Relaxed structures: YAlO3

Biaxial strain was applied to YAlO3 in the (001) plane. Positive strain is tensile. The atoms and the rest of the lattice relaxed, so that the only stress is the imposed one.

YAlO3 (Pnma), relaxed in mBEEF (VASP):
{"group": "Pnma", "cell": {"a": 5.33, "b": 7.388, "c": 5.179}, "sites": [["Al", "4a", 0, 0, 0], ["O", "4c", 0.0234, 0.75, 0.0859], ["O", "8d", 0.2063, 0.5453, 0.7063], ["Y", "4c", 0.0527, 0.25, 0.4877]]}

YAlO3 (Pnma), -0.8% biaxial strain in the (001) plane, relaxed in r2SCAN (our DFT code):
{"group": "Pnma", "cell": {"a": 5.283, "b": 7.319, "c": 5.21}, "sites": [["Al", "4a", 0, 0, 0], ["O", "4c", 0.0207, 0.75, 0.0837], ["O", "8d", 0.2078, 0.5439, 0.7078], ["Y", "4c", 0.0497, 0.25, 0.4898]]}

YAlO3 (Pnma), -0.8% biaxial strain in the (001) plane, relaxed in PBEsol (our DFT code):
{"group": "Pnma", "cell": {"a": 5.287, "b": 7.305, "c": 5.193}, "sites": [["Al", "4a", 0, 0, 0], ["O", "4c", 0.0222, 0.75, 0.0869], ["O", "8d", 0.2064, 0.5455, 0.7063], ["Y", "4c", 0.0527, 0.25, 0.4886]]}

YAlO3 (Pnma), -0.8% biaxial strain in the (001) plane, relaxed in mBEEF (VASP):
{"group": "Pnma", "cell": {"a": 5.287, "b": 7.328, "c": 5.208}, "sites": [["Al", "4a", 0, 0, 0], ["O", "4c", 0.0224, 0.75, 0.0853], ["O", "8d", 0.2075, 0.5448, 0.7075], ["Y", "4c", 0.0494, 0.25, 0.4895]]}

YAlO3 (Pnma), -1.6% biaxial strain in the (001) plane, relaxed in r2SCAN (our DFT code):
{"group": "Pnma", "cell": {"a": 5.241, "b": 7.26, "c": 5.239}, "sites": [["Al", "4a", 0, 0, 0], ["O", "4c", 0.0195, 0.75, 0.0835], ["O", "8d", 0.2092, 0.5436, 0.7095], ["Y", "4c", 0.0464, 0.25, 0.4916]]}

YAlO3 (Pnma), -1.6% biaxial strain in the (001) plane, relaxed in PBEsol (our DFT code):
{"group": "Pnma", "cell": {"a": 5.244, "b": 7.246, "c": 5.224}, "sites": [["Al", "4a", 0, 0, 0], ["O", "4c", 0.0211, 0.75, 0.0867], ["O", "8d", 0.2077, 0.5452, 0.708], ["Y", "4c", 0.0495, 0.25, 0.4904]]}

YAlO3 (Pnma), -1.6% biaxial strain in the (001) plane, relaxed in mBEEF (VASP):
{"group": "Pnma", "cell": {"a": 5.245, "b": 7.269, "c": 5.237}, "sites": [["Al", "4a", 0, 0, 0], ["O", "4c", 0.0212, 0.75, 0.0849], ["O", "8d", 0.2086, 0.5444, 0.7088], ["Y", "4c", 0.0465, 0.25, 0.4914]]}

YAlO3 (Pnma), -2.4% biaxial strain in the (001) plane, relaxed in r2SCAN (our DFT code):
{"group": "Pnma", "cell": {"a": 5.198, "b": 7.201, "c": 5.269}, "sites": [["Al", "4a", 0, 0, 0], ["O", "4c", 0.0182, 0.75, 0.0833], ["O", "8d", 0.2107, 0.5433, 0.7113], ["Y", "4c", 0.0431, 0.25, 0.4934]]}

YAlO3 (Pnma), -2.4% biaxial strain in the (001) plane, relaxed in PBEsol (our DFT code):
{"group": "Pnma", "cell": {"a": 5.201, "b": 7.187, "c": 5.254}, "sites": [["Al", "4a", 0, 0, 0], ["O", "4c", 0.0199, 0.75, 0.0866], ["O", "8d", 0.2091, 0.5449, 0.7099], ["Y", "4c", 0.0462, 0.25, 0.4923]]}

YAlO3 (Pnma), -2.4% biaxial strain in the (001) plane, relaxed in mBEEF (VASP):
{"group": "Pnma", "cell": {"a": 5.202, "b": 7.21, "c": 5.266}, "sites": [["Al", "4a", 0, 0, 0], ["O", "4c", 0.0199, 0.75, 0.0845], ["O", "8d", 0.2097, 0.5441, 0.7101], ["Y", "4c", 0.0436, 0.25, 0.4934]]}

YAlO3 (Pnma), -2.4% biaxial strain in the (001) plane, other dimensions held, relaxed in r2SCAN (our DFT code):
{"group": "Pnma", "cell": {"a": 5.198, "b": 7.201, "c": 5.18}, "sites": [["Al", "4a", 0, 0, 0], ["O", "4c", 0.0176, 0.75, 0.0818], ["O", "8d", 0.2099, 0.5427, 0.7101], ["Y", "4c", 0.0454, 0.25, 0.4917]]}

YAlO3 (Pnma), -2.4% biaxial strain in the (001) plane, other dimensions held, relaxed in PBEsol (our DFT code):
{"group": "Pnma", "cell": {"a": 5.201, "b": 7.187, "c": 5.162}, "sites": [["Al", "4a", 0, 0, 0], ["O", "4c", 0.0191, 0.75, 0.0849], ["O", "8d", 0.2083, 0.5442, 0.7083], ["Y", "4c", 0.0488, 0.25, 0.4905]]}

YAlO3 (Pnma), -2.4% biaxial strain in the (001) plane, other dimensions held, relaxed in mBEEF (VASP):
{"group": "Pnma", "cell": {"a": 5.202, "b": 7.21, "c": 5.179}, "sites": [["Al", "4a", 0, 0, 0], ["O", "4c", 0.0195, 0.75, 0.0835], ["O", "8d", 0.2092, 0.5437, 0.7093], ["Y", "4c", 0.0459, 0.25, 0.4914]]}
